Relaxed structures from a DFT study of As on B's site in BN (F-43m)

They can include metastable forms and reference structures, such as a clean host or a free molecule. Learned potentials proposed many of the starting structures, and made any amorphous part.

A periodic cell (AsB63N64, charge +2), relaxed in r2SCAN:
128
Lattice="-7.2194 0 7.2194 0 7.2194 7.2194 -7.2194 7.2194 0" pbc="T T T"
B -1.863 1.863 0.018
B -3.61 3.609 0.007
B -5.356 5.355 0.018
B -3.62 1.813 1.815
B -5.406 3.598 1.815
B -1.813 3.62 1.815
B -3.599 5.405 1.815
B -1.862 0.017 1.863
B -0.017 1.861 1.863
B -7.202 5.357 1.863
B -5.357 7.201 1.863
N -2.709 2.708 2.709
N -4.51 4.51 2.709
N -6.315 6.314 2.711
N -8.124 8.123 2.711
B -3.609 0.004 3.61
B -5.406 1.813 3.601
B -1.813 1.813 3.622
B -7.214 3.61 3.61
B -3.61 3.609 3.612
B -0.005 3.609 3.61
B -9.025 5.413 3.623
B -5.406 5.405 3.622
B -1.813 5.406 3.601
B -7.219 7.219 3.626
B -3.61 7.214 3.61
B -5.414 9.024 3.623
N -4.511 2.708 4.51
N -6.315 4.512 4.512
N -2.708 4.51 4.511
N -8.121 6.317 4.512
N -4.512 6.315 4.512
N -9.927 8.123 4.512
N -6.317 8.121 4.512
N -8.123 9.926 4.512
B -5.356 0.014 5.357
B -3.599 1.813 5.407
B -7.205 1.863 5.357
B -9.025 3.623 5.414
B -5.406 3.62 5.408
B -1.813 3.599 5.408
B -10.816 5.413 5.414
B -7.217 5.417 5.418
B -3.62 5.406 5.407
B -0.015 5.355 5.357
B -9.021 7.221 5.418
B -5.418 7.216 5.419
B -1.863 7.204 5.357
B -7.222 9.021 5.419
B -3.623 9.025 5.414
B -5.413 10.815 5.414
N -6.316 2.71 6.314
N -8.122 4.513 6.316
N -4.512 4.512 6.315
N -9.925 6.317 6.316
N -6.317 6.317 6.316
N -2.711 6.315 6.314
N -11.728 8.122 6.314
N -8.122 8.121 6.316
N -4.513 8.121 6.316
N -9.926 9.926 6.315
N -6.317 9.925 6.316
N -8.123 11.727 6.315
B -5.357 1.862 7.205
B -7.22 3.625 7.22
B -3.61 3.609 7.216
B -9.021 5.417 7.223
B -5.417 5.417 7.218
B -1.862 5.357 7.205
B -10.814 7.218 7.22
B -7.219 7.219 7.22
B -3.625 7.219 7.22
B -9.021 9.021 7.218
B -5.417 9.021 7.223
B -7.219 10.812 7.22
N -8.124 2.711 8.123
N -9.926 4.512 8.123
N -6.317 4.513 8.12
N -11.727 6.314 8.123
N -8.122 6.317 8.121
N -4.513 6.317 8.12
N -9.925 8.121 8.12
N -6.317 8.121 8.121
N -2.712 8.124 8.123
N -11.718 9.939 8.121
N -8.121 9.925 8.121
N -4.512 9.926 8.123
N -9.94 11.718 8.12
N -6.315 11.726 8.122
N -13.441 8.217 8.219
N -8.217 13.44 8.219
B -5.414 3.622 9.025
B -7.222 5.417 9.022
B -3.622 5.414 9.025
B -9.021 7.216 9.022
B -5.417 7.221 9.022
B -10.816 9.024 9.025
B -7.217 9.021 9.022
B -9.025 10.816 9.025
N -8.123 4.512 9.926
N -9.926 6.315 9.925
N -6.317 6.317 9.924
N -11.718 8.121 9.938
N -8.121 8.121 9.924
N -4.513 8.123 9.926
N -13.536 9.939 9.938
N -9.926 9.926 9.925
N -6.315 9.925 9.925
N -11.732 11.731 9.925
N -8.122 11.718 9.939
N -9.939 13.536 9.938
B -5.413 5.413 10.816
B -7.219 7.219 10.815
B -9.025 9.024 10.816
B -10.829 10.828 10.829
N -8.123 6.315 11.727
N -9.94 8.122 11.716
N -6.315 8.123 11.727
N -11.732 9.925 11.73
N -8.123 9.94 11.716
N -13.535 11.717 11.716
N -9.926 11.731 11.73
N -11.717 13.535 11.716
N -8.221 8.222 13.438
N -13.437 13.435 13.438
N -9.941 9.94 13.534
N -11.717 11.717 13.534
As -7.219 7.218 14.435

A periodic cell (AsB63N64), relaxed in r2SCAN:
128
Lattice="-7.2194 0 7.2194 0 7.2194 7.2194 -7.2194 7.2194 0" pbc="T T T"
B -5.409 5.415 0.018
As -0.201 0.208 0.211
B -5.404 3.601 1.807
N -2.698 2.704 2.704
N -4.502 4.509 2.703
N -6.31 6.315 2.702
N -8.109 8.114 2.728
B -5.403 1.805 3.604
B -7.219 3.613 3.615
B -3.601 3.608 3.609
B -9.027 5.412 3.626
B -5.404 5.411 3.612
B -10.831 7.219 3.621
B -7.212 7.218 3.618
B -9.014 9.022 3.616
B -5.406 9.032 3.627
N -4.501 2.705 4.508
N -6.308 4.513 4.511
N -2.698 4.509 4.508
N -8.116 6.315 4.515
N -4.506 6.314 4.511
N -9.919 8.122 4.511
N -6.309 8.121 4.516
N -8.116 9.928 4.513
B -5.408 0.017 5.417
B -9.027 3.625 5.413
B -5.403 3.612 5.411
B -10.832 5.421 5.423
B -7.213 5.415 5.416
B -3.606 5.41 5.412
B -0.01 5.413 5.416
B -9.018 7.22 5.416
B -5.408 7.218 5.415
B -10.814 9.024 5.411
B -7.215 9.023 5.416
B -3.62 9.031 5.414
B -9.019 10.821 5.412
B -5.416 10.837 5.424
N -6.308 2.706 6.313
N -8.116 4.515 6.315
N -4.506 4.512 6.313
N -9.92 6.318 6.318
N -6.312 6.317 6.316
N -2.698 6.314 6.314
N -11.71 8.129 6.315
N -8.116 8.121 6.317
N -4.512 8.122 6.316
N -9.921 9.926 6.315
N -6.313 9.925 6.317
N -8.122 11.716 6.314
B -10.83 3.618 7.22
B -7.209 3.618 7.219
B -9.018 5.415 7.221
B -5.408 5.415 7.219
B -10.813 7.221 7.223
B -7.214 7.219 7.22
B -3.613 7.215 7.218
B -9.019 9.025 7.22
B -5.41 9.024 7.222
B -12.544 9.068 7.231
B -10.827 10.832 7.227
B -7.215 10.819 7.222
B -9.063 12.548 7.231
N -8.108 2.729 8.112
N -9.92 4.513 8.121
N -6.309 4.519 8.121
N -11.71 6.314 8.128
N -8.116 6.318 8.12
N -4.512 6.316 8.122
N -9.919 8.126 8.125
N -6.313 8.121 8.12
N -2.723 8.112 8.113
N -8.119 9.924 8.125
N -4.506 9.927 8.121
N -11.695 9.963 8.126
N -9.958 11.699 8.126
N -6.309 11.716 8.128
N -13.263 8.249 8.242
N -8.242 13.269 8.239
B -9.015 3.614 9.023
B -10.813 5.411 9.027
B -7.215 5.416 9.025
B -9.019 7.219 9.026
B -5.41 7.222 9.025
B -14.417 9.044 9.044
B -10.814 9.034 9.035
B -7.212 9.025 9.027
B -3.607 9.021 9.023
B -12.625 10.845 9.033
B -9.028 10.818 9.035
B -10.838 12.631 9.033
B -9.038 14.422 9.045
B -12.547 7.23 9.067
B -7.225 12.553 9.067
N -8.115 4.513 9.926
N -9.919 6.316 9.927
N -6.312 6.318 9.925
N -8.119 8.125 9.924
N -4.505 8.122 9.926
N -9.927 9.932 9.932
N -6.309 9.926 9.927
N -13.525 9.951 9.95
N -11.734 11.741 9.937
N -11.696 8.126 9.962
N -8.12 11.701 9.963
N -9.946 13.533 9.951
B -9.018 5.41 10.823
B -10.828 7.225 10.833
B -7.215 7.221 10.821
B -9.028 9.034 10.82
B -14.432 10.836 10.838
B -10.833 10.837 10.838
B -12.636 12.641 10.84
N -8.122 6.316 11.717
N -9.958 8.127 11.699
N -6.309 8.128 11.716
N -11.734 9.937 11.74
N -8.12 9.963 11.701
N -13.54 11.74 11.741
N -9.932 11.739 11.738
N -11.736 13.546 11.742
B -9.063 7.23 12.553
B -7.223 9.067 12.554
N -8.239 8.243 13.275
N -9.946 9.95 13.532
N -11.735 11.741 13.546
N -13.528 13.532 13.535
B -9.038 9.043 14.425

A periodic cell (AsB63N64, charge +1, atomic moments summing to 0.6 μB), relaxed in r2SCAN:
128
Lattice="-7.2194 0 7.2194 0 7.2194 7.2194 -7.2194 7.2194 0" pbc="T T T"
B -5.389 5.396 0.021
As -0.113 0.119 0.119
B -3.609 1.806 1.808
B -5.403 3.601 1.812
N -2.697 2.703 2.703
N -4.503 4.509 2.708
N -6.31 6.317 2.705
N -8.11 8.115 2.709
B -5.402 1.81 3.603
B -7.215 3.612 3.613
B -3.601 3.607 3.609
B -9.026 5.412 3.627
B -5.404 5.409 3.616
B -1.804 5.409 3.603
B -10.832 7.221 3.62
B -7.213 7.218 3.62
B -9.019 9.025 3.616
B -5.406 9.031 3.627
N -4.503 2.708 4.509
N -6.309 4.513 4.512
N -2.703 4.509 4.509
N -8.116 6.316 4.513
N -4.507 6.315 4.511
N -9.921 8.122 4.511
N -6.31 8.122 4.513
N -8.116 9.927 4.511
B -5.388 0.019 5.397
B -9.026 3.627 5.413
B -5.403 3.616 5.411
B -10.825 5.422 5.423
B -7.212 5.417 5.418
B -3.61 5.409 5.41
B -0.014 5.395 5.397
B -9.017 7.221 5.418
B -5.411 7.218 5.418
B -10.814 9.029 5.41
B -7.216 9.022 5.417
B -3.621 9.032 5.413
B -9.023 10.82 5.41
B -5.416 10.831 5.423
N -6.31 2.708 6.316
N -8.116 4.514 6.316
N -4.507 4.513 6.315
N -9.92 6.32 6.319
N -6.312 6.318 6.317
N -2.702 6.315 6.315
N -11.716 8.129 6.317
N -8.116 8.122 6.317
N -4.509 8.122 6.316
N -9.921 9.927 6.315
N -6.314 9.926 6.319
N -8.123 11.722 6.317
B -10.832 3.618 7.222
B -7.212 3.62 7.22
B -9.017 5.416 7.223
B -5.41 5.416 7.219
B -10.812 7.222 7.223
B -7.214 7.22 7.222
B -3.614 7.218 7.22
B -9.018 9.024 7.22
B -5.411 9.023 7.223
B -12.556 9.076 7.223
B -10.825 10.831 7.223
B -7.216 10.818 7.224
B -9.07 12.562 7.222
N -8.11 2.71 8.115
N -9.921 4.512 8.122
N -6.31 4.514 8.122
N -11.716 6.317 8.129
N -8.117 6.318 8.122
N -4.509 6.316 8.122
N -9.92 8.125 8.125
N -6.312 8.123 8.122
N -2.705 8.115 8.116
N -8.12 9.926 8.125
N -4.506 9.927 8.122
N -11.702 9.955 8.124
N -9.949 11.708 8.124
N -6.311 11.722 8.129
N -13.333 8.241 8.239
N -8.234 13.339 8.238
B -9.019 3.615 9.027
B -5.406 3.626 9.033
B -10.814 5.409 9.031
B -7.216 5.416 9.024
B -3.62 5.412 9.033
B -9.018 7.218 9.025
B -5.411 7.221 9.024
B -10.813 9.031 9.033
B -7.213 9.024 9.025
B -9.026 10.819 9.033
B -12.557 7.221 9.077
B -14.419 9.067 9.068
B -7.214 12.563 9.077
B -9.061 14.425 9.068
N -8.117 4.512 9.927
N -9.921 6.316 9.927
N -6.314 6.32 9.926
N -8.119 8.125 9.926
N -4.506 8.123 9.927
N -9.924 9.93 9.929
N -6.31 9.927 9.927
N -11.733 11.739 9.936
N -11.702 8.124 9.955
N -13.529 9.951 9.951
N -8.119 11.708 9.954
N -9.945 13.535 9.95
B -5.416 5.422 10.833
B -10.825 7.221 10.833
B -7.216 7.222 10.819
B -9.026 9.032 10.82
B -14.435 10.838 10.839
B -10.829 10.835 10.835
N -8.123 6.318 11.723
N -9.949 8.125 11.708
N -6.312 8.129 11.723
N -11.733 9.936 11.737
N -8.12 9.955 11.708
N -13.538 11.737 11.737
N -9.931 11.739 11.738
N -11.732 13.544 11.737
B -9.071 7.22 12.565
B -7.215 9.077 12.565
N -8.236 8.241 13.34
N -9.945 9.951 13.533
N -11.731 11.737 13.544
N -13.501 13.506 13.508
B -9.061 9.067 14.427

A periodic cell (AsB139N140, charge +2), relaxed in r2SCAN:
280
Lattice="0 -10.829 -7.2194 10.829 7.2194 0 7.2194 0 10.829" pbc="T T T"
N 2.727 -8.103 -6.316
N 1.002 -9.827 -6.217
N 9.826 -4.612 -6.217
B 3.627 -9.02 -5.409
B 1.81 -7.202 -5.41
B 5.415 -7.219 -5.415
B 7.202 -5.42 -5.409
B 8.961 -3.593 -5.352
B 10.813 -1.742 -5.352
N 2.726 -9.926 -4.493
N 0.903 -8.102 -4.493
N 4.516 -8.121 -4.51
N 2.709 -6.313 -4.511
N 6.314 -6.318 -4.51
N 4.513 -4.511 -4.512
N 8.103 -4.513 -4.494
N 6.314 -2.705 -4.51
N 9.923 -2.704 -4.508
B 1.809 -9.019 -3.592
B 3.611 -7.218 -3.609
B 7.219 -7.221 -3.608
B 1.805 -5.414 -3.61
B 5.411 -5.414 -3.607
B 9.019 -5.419 -3.592
B 3.612 -3.61 -3.611
B 7.204 -3.605 -3.594
B 10.827 -3.609 -3.592
B 9.012 -1.793 -3.593
B 10.825 0.016 -3.593
N 2.708 -8.12 -2.704
N 6.318 -8.122 -2.707
N 4.511 -6.318 -2.708
N 8.121 -6.317 -2.704
N 2.709 -4.515 -2.708
N 6.313 -4.511 -2.704
N 9.926 -4.512 -2.706
N 4.515 -2.708 -2.707
N 8.119 -2.705 -2.704
N 11.73 -2.706 -2.707
N 6.316 -0.902 -2.706
N 9.924 -0.899 -2.704
N 8.12 0.902 -2.707
N 11.731 0.908 -2.701
B 3.61 -9.024 -1.804
B 5.415 -7.217 -1.808
B 3.612 -5.418 -1.804
B 7.218 -5.41 -1.803
B 10.83 -5.416 -1.8
B 1.81 -3.627 -1.81
B 5.416 -3.611 -1.8
B 9.022 -3.606 -1.798
B 12.631 -3.612 -1.803
B 3.627 -1.81 -1.81
B 7.218 -1.802 -1.799
B 10.825 -1.803 -1.798
B 5.419 0.001 -1.806
B 9.02 0.002 -1.8
B 12.632 0.001 -1.8
B 7.216 1.801 -1.807
B 10.826 1.803 -1.802
N 1.002 -1.003 -1.002
N 4.511 -8.12 -0.905
N 8.124 -8.12 -0.905
N 2.707 -6.316 -0.901
N 6.319 -6.313 -0.907
N 9.927 -6.315 -0.904
N 4.516 -4.516 -0.901
N 8.123 -4.51 -0.903
N 11.731 -4.512 -0.903
N 2.726 -2.726 -0.903
N 6.317 -2.706 -0.901
N 9.926 -2.706 -0.902
N 13.53 -2.707 -0.908
N 4.513 -0.903 -0.902
N 8.12 -0.901 -0.9
N 11.73 -0.902 -0.902
N 6.316 0.901 -0.902
N 9.925 0.903 -0.901
N 8.118 2.704 -0.904
N 11.732 2.707 -0.901
N 9.923 4.507 -0.905
B 5.41 -9.019 -0.017
B 3.608 -7.217 0
B 7.224 -7.204 -0.015
B 5.419 -5.413 -0.001
B 9.027 -5.409 -0.002
B 12.631 -5.417 -0.003
B 3.626 -3.625 0.005
B 7.221 -3.608 0.002
B 10.828 -3.608 0.001
B 14.422 -3.613 -0.017
B 1.867 -1.868 0.017
B 5.421 -1.807 0.004
B 9.023 -1.804 0.003
B 12.628 -1.804 -0.001
As 0 0 0
B 3.628 -0.002 0
B 7.22 -0.001 0.002
B 10.826 -0.001 0.002
B 5.417 1.802 -0.002
B 9.021 1.799 0
B 12.634 1.799 0.003
B 7.203 3.593 -0.003
B 10.828 3.591 0.002
B 8.961 5.352 -0.016
N 6.316 -8.103 0.883
N 4.512 -6.314 0.901
N 8.124 -6.313 0.9
N 11.732 -6.316 0.9
N 2.709 -4.515 0.904
N 6.319 -4.512 0.903
N 9.928 -4.51 0.901
N 13.533 -4.513 0.898
N 4.516 -2.71 0.905
N 8.122 -2.707 0.902
N 11.731 -2.706 0.902
N 15.322 -2.707 0.883
N 2.712 -0.906 0.906
N 6.318 -0.903 0.904
N 9.926 -0.902 0.903
N 13.532 -0.9 0.901
N 4.512 0.901 0.904
N 8.121 0.902 0.903
N 11.73 0.902 0.903
N 6.311 2.701 0.903
N 9.925 2.706 0.904
N 8.102 4.493 0.903
N 11.734 4.507 0.906
B 7.236 -8.962 1.742
B 16.181 -3.626 1.742
B 5.41 -7.202 1.799
B 9.037 -7.202 1.792
B 7.223 -5.408 1.803
B 10.831 -5.41 1.8
B 5.42 -3.611 1.808
B 9.025 -3.607 1.804
B 12.628 -3.61 1.801
B 3.627 -1.817 1.817
B 7.222 -1.806 1.806
B 10.826 -1.804 1.805
B 14.421 -1.799 1.798
B 5.421 -0.004 1.807
B 9.024 -0.003 1.806
B 12.629 0.001 1.806
B 7.219 1.799 1.805
B 10.829 1.798 1.808
B 14.439 1.805 1.808
B 9.018 3.591 1.811
B 12.644 3.594 1.817
B 1.868 -0.017 1.868
B 10.845 5.352 1.868
N 6.217 -9.827 2.607
N 8.125 -8.117 2.704
N 6.317 -6.316 2.706
N 9.93 -6.313 2.705
N 4.513 -4.513 2.708
N 8.123 -4.511 2.707
N 11.732 -4.511 2.705
N 15.336 -4.515 2.704
N 6.319 -2.709 2.708
N 9.927 -2.707 2.707
N 13.535 -2.706 2.705
N 4.516 -0.905 2.711
N 8.122 -0.903 2.708
N 11.731 -0.902 2.707
N 15.322 -0.884 2.706
N 6.317 0.901 2.708
N 9.926 0.902 2.708
N 13.531 0.907 2.708
N 8.12 2.703 2.71
N 11.731 2.705 2.71
N 9.925 4.493 2.726
N 13.539 4.508 2.711
N 11.734 6.314 2.712
B 9.087 -8.962 3.593
B 7.22 -7.201 3.608
B 10.845 -7.203 3.606
B 5.413 -5.41 3.611
B 9.027 -5.408 3.606
B 12.632 -5.412 3.606
B 7.221 -3.609 3.609
B 10.828 -3.608 3.607
B 14.421 -3.608 3.609
B 5.42 -1.809 3.611
B 9.025 -1.805 3.607
B 12.628 -1.802 3.61
B 16.181 -1.742 3.625
B 3.626 -0.004 3.626
B 7.221 -0.003 3.609
B 10.829 -0.001 3.609
B 14.423 0.017 3.612
B 5.42 1.803 3.611
B 9.025 1.8 3.611
B 12.632 1.804 3.613
B 10.831 3.594 3.626
B 14.443 3.604 3.614
B 12.644 5.402 3.626
N 8.123 -6.317 4.511
N 11.737 -6.311 4.512
N 6.317 -4.513 4.511
N 9.928 -4.512 4.51
N 13.536 -4.511 4.512
N 4.513 -2.709 4.512
N 8.123 -2.708 4.512
N 11.732 -2.707 4.511
N 15.336 -2.704 4.514
N 6.318 -0.904 4.513
N 9.927 -0.903 4.511
N 13.534 -0.899 4.512
N 17.143 -0.898 4.514
N 4.518 0.902 4.518
N 8.122 0.901 4.512
N 11.731 0.902 4.512
N 15.339 0.906 4.514
N 9.927 2.702 4.517
N 13.536 2.707 4.513
N 11.733 4.509 4.516
N 13.538 6.314 4.514
B 7.217 -5.412 5.412
B 10.831 -5.409 5.413
B 5.412 -3.613 5.411
B 9.025 -3.611 5.409
B 12.628 -3.606 5.415
B 7.22 -1.808 5.408
B 10.831 -1.804 5.409
B 14.423 -1.792 5.425
B 5.417 -0.003 5.412
B 9.027 0 5.408
B 12.633 0.003 5.413
B 16.231 0.016 5.425
B 7.223 1.805 5.409
B 10.833 1.803 5.414
B 14.436 1.808 5.416
B 9.027 3.61 5.415
B 12.636 3.607 5.418
B 14.439 5.409 5.415
N 8.122 -4.518 6.311
N 6.316 -2.711 6.314
N 9.929 -2.709 6.313
N 8.123 -0.904 6.315
N 11.736 -0.902 6.312
N 15.337 -0.899 6.32
N 6.318 0.902 6.317
N 9.93 0.902 6.315
N 13.536 0.904 6.316
N 17.144 0.905 6.319
N 11.733 2.707 6.317
N 15.34 2.707 6.317
N 13.536 4.511 6.316
N 15.339 6.314 6.314
B 7.217 -3.626 7.203
B 9.03 -1.811 7.201
B 12.634 -1.802 7.22
B 7.221 -0.001 7.201
B 10.846 0.002 7.203
B 14.433 0.005 7.224
B 9.037 1.815 7.203
B 12.637 1.806 7.216
B 16.238 1.805 7.22
B 10.834 3.614 7.214
B 14.434 3.605 7.215
B 16.233 5.402 7.203
N 8.123 -2.727 8.103
N 6.314 -0.906 8.117
N 9.945 -0.904 8.103
N 8.125 0.905 8.117
N 11.735 0.904 8.119
N 9.93 2.71 8.118
N 13.536 2.707 8.121
N 17.144 2.705 8.12
N 15.338 4.509 8.118
B 7.203 -1.868 8.962
B 9.088 0.015 8.961
B 10.845 1.815 9.012
B 12.634 3.61 9.018
B 16.231 3.593 9.014
B 14.422 5.404 9.012
N 9.931 0.905 9.924
N 11.734 2.709 9.924
N 13.534 4.51 9.924

A periodic cell (AsB139N140), relaxed in r2SCAN:
280
Lattice="0 -10.829 -7.2194 10.829 7.2194 0 7.2194 0 10.829" pbc="T T T"
N 2.759 -8.07 -6.311
N 1.185 -9.798 -6.188
B 3.632 -9.01 -5.397
B 1.819 -7.198 -5.406
B 5.415 -7.216 -5.408
B 7.202 -5.424 -5.406
B 9.001 -3.626 -5.392
B 10.847 -1.781 -5.394
N 2.757 -9.922 -4.461
N 0.913 -8.093 -4.487
N 4.521 -8.114 -4.5
N 2.713 -6.302 -4.505
N 6.31 -6.318 -4.502
N 4.511 -4.504 -4.508
N 8.095 -4.521 -4.486
N 6.313 -2.705 -4.509
N 9.933 -2.713 -4.492
B 1.815 -9.015 -3.593
B 3.611 -7.21 -3.603
B 7.215 -7.221 -3.602
B 1.805 -5.406 -3.604
B 5.409 -5.408 -3.605
B 9.016 -5.425 -3.591
B 3.607 -3.603 -3.605
B 7.208 -3.61 -3.6
B 10.829 -3.612 -3.601
B 5.413 -1.803 -3.608
B 9.026 -1.805 -3.602
B 10.833 0.012 -3.6
N 2.709 -8.111 -2.7
N 6.316 -8.119 -2.701
N 4.508 -6.307 -2.704
N 8.115 -6.319 -2.697
N 2.704 -4.503 -2.702
N 6.307 -4.505 -2.701
N 9.925 -4.517 -2.703
N 4.508 -2.701 -2.702
N 8.118 -2.706 -2.704
N 11.731 -2.705 -2.707
N 6.317 -0.903 -2.707
N 9.926 -0.897 -2.705
N 8.12 0.9 -2.709
N 11.731 0.913 -2.699
B 3.606 -9.018 -1.805
B 5.41 -7.209 -1.807
B 3.605 -5.406 -1.801
B 7.214 -5.405 -1.805
B 10.828 -5.417 -1.802
B 1.8 -3.605 -1.799
B 5.41 -3.604 -1.8
B 9.023 -3.608 -1.804
B 12.628 -3.608 -1.809
B 3.607 -1.801 -1.799
B 7.218 -1.804 -1.803
B 10.826 -1.801 -1.805
B 5.417 -0.001 -1.805
B 9.022 0.001 -1.804
B 12.631 0.008 -1.801
B 7.217 1.799 -1.807
B 10.826 1.807 -1.801
N 4.504 -8.11 -0.911
N 8.121 -8.116 -0.904
N 2.702 -6.309 -0.9
N 6.313 -6.298 -0.913
N 9.926 -6.317 -0.901
N 4.506 -4.504 -0.899
N 8.121 -4.508 -0.902
N 11.728 -4.512 -0.904
N 2.703 -2.703 -0.894
N 6.315 -2.704 -0.9
N 9.925 -2.705 -0.903
N 13.521 -2.704 -0.916
N 0.913 -0.915 -0.913
N 4.515 -0.902 -0.9
N 8.12 -0.902 -0.901
N 11.726 -0.897 -0.903
N 6.315 0.899 -0.901
N 9.922 0.904 -0.9
N 8.113 2.698 -0.903
N 11.727 2.708 -0.898
N 9.914 4.49 -0.906
B 5.4 -9.008 -0.021
B 3.603 -7.21 -0.003
B 7.215 -7.192 -0.021
B 5.411 -5.404 -0.002
B 9.026 -5.41 0
B 12.63 -5.415 -0.001
B 3.608 -3.608 0.006
B 7.219 -3.606 0
B 10.827 -3.607 -0.002
B 14.412 -3.607 -0.023
B 1.808 -1.809 0.021
B 5.416 -1.805 0.004
B 9.023 -1.804 0
B 12.625 -1.8 -0.006
B 3.62 0 0.004
B 7.218 -0.002 0.002
B 10.824 0.002 0.001
B 5.411 1.801 0.002
B 9.017 1.8 0.002
B 12.63 1.807 0.004
B 7.193 3.587 0.003
B 10.824 3.599 0.005
B 8.972 5.32 0.01
N 6.312 -8.071 0.854
N 4.505 -6.305 0.898
N 8.124 -6.309 0.898
N 11.73 -6.316 0.901
N 2.705 -4.512 0.906
N 6.317 -4.508 0.901
N 9.927 -4.508 0.901
N 13.529 -4.513 0.897
N 4.515 -2.71 0.907
N 8.121 -2.706 0.903
N 11.728 -2.704 0.899
N 15.29 -2.701 0.851
N 2.728 -0.908 0.915
N 6.317 -0.903 0.906
N 9.924 -0.901 0.904
N 13.524 -0.893 0.895
N 4.514 0.902 0.91
N 8.117 0.899 0.906
N 11.725 0.905 0.904
N 6.303 2.694 0.907
N 9.918 2.701 0.909
N 8.071 4.462 0.909
N 11.733 4.491 0.914
N 9.797 6.038 1.03
B 7.21 -8.973 1.712
B 16.192 -3.6 1.71
B 5.407 -7.199 1.792
B 9.028 -7.213 1.802
B 7.221 -5.41 1.802
B 10.83 -5.409 1.802
B 5.417 -3.611 1.807
B 9.025 -3.607 1.805
B 12.63 -3.607 1.8
B 3.621 -1.813 1.814
B 7.22 -1.806 1.807
B 10.827 -1.803 1.804
B 14.419 -1.795 1.79
B 5.416 -0.003 1.812
B 9.021 -0.002 1.808
B 12.626 0.005 1.804
B 7.212 1.796 1.811
B 10.824 1.801 1.81
B 14.435 1.809 1.806
B 9.007 3.585 1.822
B 12.637 3.599 1.813
B 1.899 0.009 1.856
B 10.817 5.32 1.856
N 6.188 -9.798 2.427
N 8.125 -8.122 2.706
N 6.317 -6.31 2.701
N 9.932 -6.309 2.705
N 4.512 -4.511 2.708
N 8.123 -4.509 2.707
N 11.732 -4.508 2.706
N 15.342 -4.513 2.704
N 6.319 -2.709 2.71
N 9.926 -2.705 2.707
N 13.53 -2.704 2.7
N 4.519 -0.906 2.717
N 8.121 -0.904 2.71
N 11.728 -0.901 2.706
N 15.314 -0.875 2.694
N 6.315 0.899 2.715
N 9.923 0.899 2.712
N 13.527 0.909 2.706
N 8.112 2.694 2.719
N 11.728 2.7 2.716
N 13.538 4.508 2.712
N 11.732 6.314 2.706
N 9.919 4.462 2.758
B 9.12 -8.973 3.621
B 7.223 -7.208 3.607
B 10.853 -7.192 3.613
B 5.415 -5.414 3.608
B 9.029 -5.409 3.609
B 12.638 -5.408 3.61
B 7.221 -3.61 3.611
B 10.83 -3.606 3.609
B 14.43 -3.609 3.606
B 5.418 -1.809 3.614
B 9.024 -1.805 3.611
B 12.631 -1.802 3.608
B 16.221 -1.78 3.59
B 3.632 0.002 3.637
B 7.219 -0.004 3.615
B 10.828 -0.001 3.612
B 14.428 0.011 3.604
B 5.419 1.807 3.62
B 9.02 1.796 3.619
B 12.631 1.803 3.612
B 10.824 3.586 3.637
B 14.439 3.606 3.613
B 12.635 5.41 3.615
As 17.841 -3.401 3.818
N 8.129 -6.31 4.513
N 11.745 -6.301 4.515
N 6.318 -4.513 4.512
N 9.929 -4.507 4.514
N 13.535 -4.511 4.513
N 4.512 -2.711 4.513
N 8.122 -2.707 4.513
N 11.73 -2.704 4.513
N 15.32 -2.713 4.503
N 6.318 -0.905 4.516
N 9.925 -0.903 4.514
N 13.532 -0.899 4.51
N 17.155 -0.88 4.503
N 4.524 0.904 4.529
N 8.119 0.898 4.518
N 11.73 0.9 4.515
N 15.338 0.906 4.51
N 9.925 2.692 4.528
N 13.535 2.706 4.515
N 11.732 4.507 4.519
N 13.537 6.314 4.516
B 7.221 -5.413 5.415
B 10.834 -5.404 5.418
B 5.414 -3.614 5.413
B 9.024 -3.607 5.416
B 12.633 -3.605 5.416
B 7.219 -1.808 5.415
B 10.828 -1.804 5.416
B 14.431 -1.805 5.412
B 5.417 -0.001 5.42
B 9.024 -0.003 5.417
B 12.633 0 5.415
B 16.246 0.009 5.41
B 7.219 1.807 5.417
B 10.83 1.798 5.422
B 14.438 1.804 5.414
B 9.023 3.607 5.419
B 12.634 3.608 5.418
B 14.436 5.41 5.414
N 8.122 -4.508 6.319
N 6.315 -2.712 6.314
N 9.924 -2.703 6.321
N 8.121 -0.904 6.317
N 11.73 -0.902 6.319
N 15.345 -0.905 6.312
N 6.315 0.907 6.318
N 9.929 0.899 6.319
N 13.537 0.901 6.316
N 17.147 0.906 6.319
N 11.733 2.705 6.319
N 15.34 2.705 6.316
N 13.535 4.51 6.318
N 15.334 6.314 6.312
B 7.215 -3.611 7.219
B 9.021 -1.802 7.223
B 7.218 0.001 7.211
B 10.831 0 7.221
B 14.441 -0.003 7.216
B 9.031 1.81 7.212
B 12.637 1.803 7.218
B 16.242 1.803 7.218
B 10.831 3.611 7.219
B 14.436 3.607 7.218
B 16.237 5.406 7.209
N 8.114 -2.705 8.125
N 6.306 -0.908 8.102
N 9.924 -0.897 8.127
N 8.127 0.911 8.104
N 11.736 0.903 8.12
N 9.93 2.71 8.12
N 13.536 2.705 8.12
N 17.142 2.704 8.121
N 15.337 4.508 8.119
B 7.199 -1.811 9.02
B 9.03 0.018 9.022
B 10.841 1.81 9.018
B 12.635 3.611 9.021
B 16.235 3.598 9.018
B 14.434 5.413 9.02
N 9.949 0.912 9.923
N 11.738 2.713 9.926
N 13.532 4.51 9.924
